Relaxed structures: Li2Ga

Films of Li2Ga with (010) faces were cut to different thicknesses. Each has the bulk's composition, and bare surfaces. The in-plane lattice was held at the bulk's, and all atoms relaxed.

Li2Ga (Cmcm), relaxed in PBEsol (our DFT code):
{"group": "Cmcm", "cell": {"a": 4.469, "b": 9.351, "c": 4.296}, "sites": [["Ga", "4c", 0, 0.0776, 0.75], ["Li", "4c", 0, 0.2407, 0.25], ["Li", "4c", 0, 0.4127, 0.75]]}

Li2Ga (Cmcm), relaxed in PBEsol+D3(BJ) (GPAW):
{"group": "Cmcm", "cell": {"a": 4.379, "b": 9.185, "c": 4.244}, "sites": [["Ga", "4c", 0, 0.0798, 0.75], ["Li", "4c", 0, 0.2423, 0.25], ["Li", "4c", 0, 0.4116, 0.75]]}

The (010) surface of Li2Ga (Cmcm), 4.7 Å film, relaxed in PBEsol (our DFT code):
6
Lattice="4.2964 0 0 0 4.4685 0 0 0 16.2252" pbc="T T F"
Li 3.222 2.234 6.25
Ga 1.074 0 6.757
Li 1.074 2.234 8.074
Li 3.222 0 8.152
Ga 3.222 2.234 9.469
Li 1.074 0 9.975

The (010) surface of Li2Ga (Cmcm), 4.7 Å film, relaxed in PBEsol+D3(BJ) (GPAW):
6
Lattice="4.2443 0 0 0 4.3793 0 0 0 16.2252" pbc="T T F"
Li 3.183 2.19 6.185
Ga 1.061 0 6.656
Li 3.183 0 8.146
Li 1.061 2.19 8.08
Ga 3.183 2.19 9.569
Li 1.061 0 10.041

The (010) surface of Li2Ga (Cmcm), 9.4 Å film, relaxed in PBEsol (our DFT code):
12
Lattice="4.2964 0 0 0 4.4685 0 0 0 20.901" pbc="T T F"
Li 3.222 2.234 6.037
Ga 1.074 0 6.561
Li 3.222 0 8.028
Li 1.074 2.234 8.057
Li 1.074 0 9.663
Ga 3.222 2.234 9.691
Li 3.222 0 11.238
Ga 1.074 2.234 11.21
Li 3.222 2.234 12.844
Li 1.074 0 12.873
Ga 3.222 0 14.34
Li 1.074 2.234 14.864

The (010) surface of Li2Ga (Cmcm), 9.4 Å film, relaxed in PBEsol+D3(BJ) (GPAW):
12
Lattice="4.2443 0 0 0 4.3793 0 0 0 20.901" pbc="T T F"
Li 3.183 2.19 6.028
Ga 1.061 0 6.528
Li 3.183 0 8.031
Li 1.061 2.19 8.06
Li 1.061 0 9.659
Ga 3.183 2.19 9.683
Li 3.183 0 11.242
Ga 1.061 2.19 11.218
Li 3.183 2.19 12.841
Li 1.061 0 12.87
Ga 3.183 0 14.373
Li 1.061 2.19 14.873

The (010) surface of Li2Ga (Cmcm), 14.0 Å film, relaxed in PBEsol (our DFT code):
18
Lattice="4.2964 0 0 0 4.4685 0 0 0 25.5768" pbc="T T F"
Li 3.222 2.234 6.047
Ga 1.074 0 6.556
Li 3.222 0 7.999
Li 1.074 2.234 8.108
Li 1.074 0 9.663
Ga 3.222 2.234 9.709
Ga 1.074 2.234 11.185
Li 3.222 0 11.263
Li 3.222 2.234 12.742
Li 1.074 0 12.835
Li 1.074 2.234 14.314
Ga 3.222 0 14.392
Ga 1.074 0 15.868
Li 3.222 2.234 15.914
Li 3.222 0 17.469
Li 1.074 2.234 17.578
Ga 3.222 2.234 19.021
Li 1.074 0 19.53

The (010) surface of Li2Ga (Cmcm), 14.0 Å film, relaxed in PBEsol+D3(BJ) (GPAW):
18
Lattice="4.2443 0 0 0 4.3793 0 0 0 25.5768" pbc="T T F"
Li 3.183 2.19 6.076
Ga 1.061 0 6.563
Li 3.183 0 8.048
Li 1.061 2.19 8.135
Li 1.061 0 9.691
Ga 3.183 2.19 9.724
Ga 1.061 2.19 11.22
Li 3.183 0 11.287
Li 3.183 2.19 12.749
Li 1.061 0 12.828
Li 1.061 2.19 14.29
Ga 3.183 0 14.356
Ga 1.061 0 15.853
Li 3.183 2.19 15.886
Li 3.183 0 17.442
Li 1.061 2.19 17.529
Ga 3.183 2.19 19.014
Li 1.061 0 19.501

The (010) surface of Li2Ga (Cmcm), 18.7 Å film, relaxed in PBEsol (our DFT code):
24
Lattice="4.2964 0 0 0 4.4685 0 0 0 30.2526" pbc="T T F"
Li 3.222 2.234 6.094
Ga 1.074 0 6.587
Li 3.222 0 8.028
Li 1.074 2.234 8.129
Li 1.074 0 9.693
Ga 3.222 2.234 9.728
Ga 1.074 2.234 11.206
Li 3.222 0 11.284
Li 3.222 2.234 12.738
Li 1.074 0 12.873
Li 1.074 2.234 14.318
Ga 3.222 0 14.407
Ga 1.074 0 15.846
Li 3.222 2.234 15.934
Li 3.222 0 17.38
Li 1.074 2.234 17.515
Li 1.074 0 18.969
Ga 3.222 2.234 19.046
Ga 1.074 2.234 20.525
Li 3.222 0 20.559
Li 3.222 2.234 22.123
Li 1.074 0 22.225
Ga 3.222 0 23.666
Li 1.074 2.234 24.159

The (010) surface of Li2Ga (Cmcm), 18.7 Å film, relaxed in PBEsol+D3(BJ) (GPAW):
24
Lattice="4.2443 0 0 0 4.3793 0 0 0 30.2526" pbc="T T F"
Li 3.183 2.19 6.13
Ga 1.061 0 6.607
Li 3.183 0 8.094
Li 1.061 2.19 8.177
Li 1.061 0 9.739
Ga 3.183 2.19 9.769
Li 3.183 0 11.337
Ga 1.061 2.19 11.266
Li 3.183 2.19 12.777
Li 1.061 0 12.89
Li 1.061 2.19 14.323
Ga 3.183 0 14.394
Ga 1.061 0 15.859
Li 3.183 2.19 15.929
Li 3.183 0 17.363
Li 1.061 2.19 17.476
Li 1.061 0 18.915
Ga 3.183 2.19 18.987
Li 3.183 0 20.513
Ga 1.061 2.19 20.484
Li 3.183 2.19 22.076
Li 1.061 0 22.159
Ga 3.183 0 23.645
Li 1.061 2.19 24.122
